Relaxed structures: WAlO4

In WAlO4, every O atom was replaced by S or Se. Each began in the structure of WAlO4, and the atoms and the lattice relaxed within its symmetry.

WAlO4 (C2/m), relaxed in LDA (GPAW):
{"group": "C2/m", "cell": {"a": 9.039, "b": 5.681, "c": 4.523, "beta": 92.14}, "sites": [["Al", "4i", 0.2396, 0, 0.511], ["O", "4i", 0.0974, 0, 0.8009], ["O", "4i", 0.1146, 0.5, 0.7777], ["O", "8j", 0.1498, 0.2537, 0.3012], ["W", "4g", 0, 0.2717, 0]]}

WAlS4 (C2/m), relaxed in PBEsol (VASP):
{"group": "C2/m", "cell": {"a": 10.574, "b": 6.756, "c": 5.967, "beta": 95.15}, "sites": [["Al", "4i", 0.2246, 0, 0.5439], ["S", "4i", 0.1194, 0, 0.8741], ["S", "4i", 0.1499, 0.5, 0.8621], ["S", "8j", 0.1201, 0.2618, 0.354], ["W", "4g", 0, 0.2938, 0]]}

WAlSe4 (C2/m), relaxed in PBEsol (VASP):
{"group": "C2/m", "cell": {"a": 11.171, "b": 7.047, "c": 6.363, "beta": 96.29}, "sites": [["Al", "4i", 0.2197, 0, 0.5534], ["Se", "4i", 0.1187, 0, 0.8807], ["Se", "4i", 0.1538, 0.5, 0.8632], ["Se", "8j", 0.1168, 0.2656, 0.3574], ["W", "4g", 0, 0.3016, 0]]}

WAlSe4 (C2/m), relaxed in LDA (GPAW):
{"group": "C2/m", "cell": {"a": 11.053, "b": 6.997, "c": 6.299, "beta": 96.01}, "sites": [["Al", "4i", 0.22, 0, 0.5513], ["Se", "4i", 0.1194, 0, 0.8809], ["Se", "4i", 0.1547, 0.5, 0.8625], ["Se", "8j", 0.116, 0.2658, 0.3579], ["W", "4g", 0, 0.3014, 0]]}
